Relaxed structures: CdZnSSe

In CdZnSSe, every Cd atom was replaced by Mg or Hg. Each began in the structure of CdZnSSe, and the atoms and the lattice relaxed within its symmetry.

MgZnSSe (P3m1), relaxed in PBE (GPAW):
{"group": "P3m1", "cell": {"a": 4.035, "c": 19.867}, "sites": [["Mg", "1a", 0, 0, 0.1724], ["Mg", "1a", 0, 0, 0.5063], ["Mg", "1c", "2/3", "1/3", 0.992], ["S", "1a", 0, 0, 0.2969], ["S", "1a", 0, 0, 0.6308], ["S", "1a", 0, 0, 0.9526], ["Se", "1c", "2/3", "1/3", 0.1224], ["Se", "1c", "2/3", "1/3", 0.457], ["Se", "1c", "2/3", "1/3", 0.7913], ["Zn", "1a", 0, 0, 0.8341], ["Zn", "1c", "2/3", "1/3", 0.3323], ["Zn", "1c", "2/3", "1/3", 0.6661]]}

HgZnSSe (P3m1), relaxed in PBE (GPAW) (doubtful):
{"group": "P3m1", "cell": {"a": 4.114, "c": 20.638}, "sites": [["Hg", "1a", 0, 0, 0.178], ["Hg", "1a", 0, 0, 0.5121], ["Hg", "1c", "2/3", "1/3", 0.99], ["S", "1a", 0, 0, 0.3022], ["S", "1a", 0, 0, 0.6361], ["S", "1a", 0, 0, 0.942], ["Se", "1c", "2/3", "1/3", 0.1197], ["Se", "1c", "2/3", "1/3", 0.4542], ["Se", "1c", "2/3", "1/3", 0.7889], ["Zn", "1a", 0, 0, 0.8281], ["Zn", "1c", "2/3", "1/3", 0.3342], ["Zn", "1c", "2/3", "1/3", 0.6686]]}

MgZnSSe (P3m1), held on the lattice of CdZnSSe, relaxed in PBE (GPAW):
{"group": "P3m1", "cell": {"a": 4.094, "c": 20.391}, "sites": [["Mg", "1a", 0, 0, 0.1725], ["Mg", "1a", 0, 0, 0.5062], ["Mg", "1c", "2/3", "1/3", 0.992], ["S", "1a", 0, 0, 0.2965], ["S", "1a", 0, 0, 0.6303], ["S", "1a", 0, 0, 0.9518], ["Se", "1c", "2/3", "1/3", 0.1223], ["Se", "1c", "2/3", "1/3", 0.457], ["Se", "1c", "2/3", "1/3", 0.7912], ["Zn", "1a", 0, 0, 0.8342], ["Zn", "1c", "2/3", "1/3", 0.333], ["Zn", "1c", "2/3", "1/3", 0.6669]]}
